SnSi9 (Imm2)

This crystal was derived from GeSi9 (Imm2; itself made from Si by substitution) by replacing Ge by Sn.

VASP relaxed the cell in PBEsol, with PBE PAW potentials (Si, Sn_d), a 520 eV cutoff, Gaussian smearing of 0.1 eV. That geometry also served for the hybrid PBE0@PBE (GPAW). A copy was also relaxed with the machine-learned potential PET-OMAD-S.

Computing times, on virtual CPUs of a shared server
Method | k-points | One run
PBEsol (VASP) | 8×8×8 | not given
GLLB-SC (GPAW) | 8×8×8 | 16 min on 2 CPUs
PBE0@PBE (GPAW) | 4×4×4 | 11 min on 4 CPUs
PET-OMAD-S | n/a | under 1 s on 1 CPU
One run is the wall time to compute the 10-atom cell from scratch, at fixed geometry with those k-points, plus any analysis of its bands, orbitals and charges, which differs between methods.

The PBE0@PBE k-mesh misses a band edge, which was reached by a step of 0.20 eV along the PBEsol bands.

The crystal is orthorhombic (Imm2). Its primitive cell in JSON:
{"lattice_angstrom": [[3.9132, 0.0, 0.0], [0.0, 0.0, 5.5419], [1.9566, -9.795, 2.7709]], "species": ["Si", "Si", "Si", "Si", "Si", "Si", "Si", "Si", "Si", "Sn"], "fractional": [[0.391, 0.1513, 0.2179], [0.8961, 0.3956, 0.2079], [0.8002, 0.5586, 0.3995], [0.2961, 0.7974, 0.4078], [0.1998, 0.9582, 0.6005], [0.7039, 0.2052, 0.5922], [0.609, 0.3692, 0.7821], [0.1039, 0.6034, 0.7921], [0.0, 0.7106, 0.0], [0.5, 0.0005, 0.0]]}

Property | Method and value
Band gap (eV) | PBEsol gives 0.10, PBE0@PBE gives 1.34
Formation energy (eV/atom) | PBEsol gives 0.047, PET-OMAD-S gives 0.046
Volume per atom (Å³) | PBEsol gives 21.24, PET-OMAD-S gives 21.20
Bulk modulus (GPa) | PET-OMAD-S gives 81

The tight-binding model GFN1-xTB disagrees on the volume per atom, giving 22.74 Å³.

At 0 K, PET-OMAD-S finds no imaginary vibration in a supercell of 80 atoms. In PBEsol it is unstable against its elements.